GaB4P4Sb (I-4)

The starting structure is that of BP (F-43m), with 1/5 of the B replaced by Ga and 1/5 of the P replaced by Sb in one ordered arrangement.

We optimised the atoms and lattice with plane-wave r2SCAN in our DFT code, keeping the symmetry. We then ran the hybrid HSE06 (our DFT code) on the result.

Computing times, on virtual CPUs of a shared AMD EPYC server
Method | k-points | One run
r2SCAN (our DFT code) | 6×6×6 | 40 s on 1 CPU
LAK (VASP) | 6×6×6 | not given
HLE17 (VASP) | 6×6×6 | not given
HSE06 (our DFT code) | 4×4×4 | 59 s on 1 CPU
HISS (our DFT code) | 4×4×4 | 66 s on 1 CPU
One run is the wall time to compute the 10-atom cell from scratch, at fixed geometry with those k-points, plus any analysis of its bands, orbitals and charges, which differs between methods.

Spin-orbit coupling is left out of the properties listed below, though the crystal holds Sb. The formation energy's elemental references include orthorhombic P. For the thermal conductivity, force constants were fitted to randomly displaced supercells, with k-meshes of their own, for the phonons' Boltzmann equation with three-phonon, four-phonon and isotope scattering. The crystal is perfect, ordered and at its 0 K volume, and conduction and scattering by electrons are left out. With r2SCAN or PBEsol, half of about 90 measured crystals came within a fifth and nine in ten within a factor of 2, not counting the softest and most anharmonic, for which no value is given. A random alloy can conduct several times less than an ordered one, and tens of times less if its masses differ widely. A learned potential lacks long-range dipole forces, and is typically 10 to 25% from DFT.

Property | Method and value
Band gap (eV) | r2SCAN gives 1.22, HSE06 gives 1.69
Formation energy (eV/atom) | r2SCAN gives −0.235
Volume per atom (Å³) | r2SCAN gives 14.28
Mean lattice thermal conductivity at 300 K (W/(m K)) | r2SCAN gives 85.7

In r2SCAN the gap is indirect; the valence edge is mainly P p and B p. The cohesive energies that follow leave out zero-point motion and spin-orbit coupling. Auxiliary-field quantum Monte Carlo (AFQMC, in our DFT code with VASP) gives a cohesive energy of 4.64 ± 0.07 eV/atom at the r2SCAN geometry, while PBEsol gives 5.03, r2SCAN gives 4.59, Hartree-Fock gives 2.75 and the RPA on Hartree-Fock's orbitals gives 4.27.

At 0 K, r2SCAN finds no imaginary vibration at the zone centre.

The crystal is tetragonal (I-4). Its primitive cell in extended XYZ format, in Å:
10
Lattice="-3.8252 3.8252 2.439 3.8252 -3.8252 2.439 3.8252 3.8252 -2.439" pbc="T T T"
B 5.432 0.83 0.159
B 2.995 1.607 2.28
B 0.83 2.219 -0.159
B -1.607 2.995 2.598
P -0.847 1.63 3.832
P 4.672 2.196 1.393
P 2.196 2.979 -1.393
P 1.63 0.847 1.046
Ga 0 0 2.439
Sb 0 3.825 1.219